Relaxed structures: GaBNAs

In GaBNAs at 0.5 GPa, every Ga atom was replaced by Al or In. Each began in the structure of GaBNAs, and the atoms and the lattice relaxed at 0.5 GPa within its symmetry.

GaBNAs (P-6m2), at 0.5 GPa, relaxed in PBE+D4 (VASP):
{"group": "P-6m2", "cell": {"a": 3.28, "c": 6.94}, "sites": [["As", "1e", "2/3", "1/3", 0], ["B", "1a", 0, 0, 0], ["Ga", "1d", "1/3", "2/3", 0.5], ["N", "1f", "2/3", "1/3", 0.5]]}

GaBNAs (P-6m2), at 0.5 GPa, relaxed in r2SCAN+D4 (VASP):
{"group": "P-6m2", "cell": {"a": 3.269, "c": 7.391}, "sites": [["As", "1e", "2/3", "1/3", 0], ["B", "1a", 0, 0, 0], ["Ga", "1d", "1/3", "2/3", 0.5], ["N", "1f", "2/3", "1/3", 0.5]]}

GaBNAs (P-6m2), at 0.5 GPa, relaxed in PBE+D3(BJ)+SOC (SIESTA):
{"group": "P-6m2", "cell": {"a": 3.306, "c": 7.093}, "sites": [["As", "1e", "2/3", "1/3", 0], ["B", "1a", 0, 0, 0], ["Ga", "1d", "1/3", "2/3", 0.5], ["N", "1f", "2/3", "1/3", 0.5]]}

AlBNAs (P-6m2), at 0.5 GPa, relaxed in r2SCAN+D3(BJ) (our DFT code):
{"group": "P-6m2", "cell": {"a": 3.23, "c": 7.455}, "sites": [["Al", "1d", "1/3", "2/3", 0.5], ["As", "1e", "2/3", "1/3", 0], ["B", "1a", 0, 0, 0], ["N", "1f", "2/3", "1/3", 0.5]]}

AlBNAs (P-6m2), at 0.5 GPa, relaxed in PBE+D3(BJ) (our DFT code):
{"group": "P-6m2", "cell": {"a": 3.243, "c": 7.097}, "sites": [["Al", "1d", "1/3", "2/3", 0.5], ["As", "1e", "2/3", "1/3", 0], ["B", "1a", 0, 0, 0], ["N", "1f", "2/3", "1/3", 0.5]]}

AlBNAs (P-6m2), at 0.5 GPa, relaxed in PBE+D4 (VASP):
{"group": "P-6m2", "cell": {"a": 3.244, "c": 6.987}, "sites": [["Al", "1d", "1/3", "2/3", 0.5], ["As", "1e", "2/3", "1/3", 0], ["B", "1a", 0, 0, 0], ["N", "1f", "2/3", "1/3", 0.5]]}

AlBNAs (P-6m2), at 0.5 GPa, relaxed in r2SCAN+D4 (VASP):
{"group": "P-6m2", "cell": {"a": 3.233, "c": 7.489}, "sites": [["Al", "1d", "1/3", "2/3", 0.5], ["As", "1e", "2/3", "1/3", 0], ["B", "1a", 0, 0, 0], ["N", "1f", "2/3", "1/3", 0.5]]}

AlBNAs (P-6m2), at 0.5 GPa, relaxed in PBE+D3(BJ)+SOC (SIESTA):
{"group": "P-6m2", "cell": {"a": 3.267, "c": 7.006}, "sites": [["Al", "1d", "1/3", "2/3", 0.5], ["As", "1e", "2/3", "1/3", 0], ["B", "1a", 0, 0, 0], ["N", "1f", "2/3", "1/3", 0.5]]}

InBNAs (P-6m2), at 0.5 GPa, relaxed in r2SCAN+D3(BJ) (our DFT code):
{"group": "P-6m2", "cell": {"a": 3.461, "c": 7.34}, "sites": [["As", "1e", "2/3", "1/3", 0], ["B", "1a", 0, 0, 0], ["In", "1d", "1/3", "2/3", 0.5], ["N", "1f", "2/3", "1/3", 0.5]]}

InBNAs (P-6m2), at 0.5 GPa, relaxed in PBE+D3(BJ) (our DFT code):
{"group": "P-6m2", "cell": {"a": 3.475, "c": 7.042}, "sites": [["As", "1e", "2/3", "1/3", 0], ["B", "1a", 0, 0, 0], ["In", "1d", "1/3", "2/3", 0.5], ["N", "1f", "2/3", "1/3", 0.5]]}

InBNAs (P-6m2), at 0.5 GPa, relaxed in PBE+D4 (VASP):
{"group": "P-6m2", "cell": {"a": 3.474, "c": 6.907}, "sites": [["As", "1e", "2/3", "1/3", 0], ["B", "1a", 0, 0, 0], ["In", "1d", "1/3", "2/3", 0.5], ["N", "1f", "2/3", "1/3", 0.5]]}

InBNAs (P-6m2), at 0.5 GPa, relaxed in r2SCAN+D4 (VASP):
{"group": "P-6m2", "cell": {"a": 3.463, "c": 7.384}, "sites": [["As", "1e", "2/3", "1/3", 0], ["B", "1a", 0, 0, 0], ["In", "1d", "1/3", "2/3", 0.5], ["N", "1f", "2/3", "1/3", 0.5]]}

InBNAs (P-6m2), at 0.5 GPa, relaxed in PBE+D3(BJ)+SOC (SIESTA):
{"group": "P-6m2", "cell": {"a": 3.503, "c": 7.049}, "sites": [["As", "1e", "2/3", "1/3", 0], ["B", "1a", 0, 0, 0], ["In", "1d", "1/3", "2/3", 0.5], ["N", "1f", "2/3", "1/3", 0.5]]}
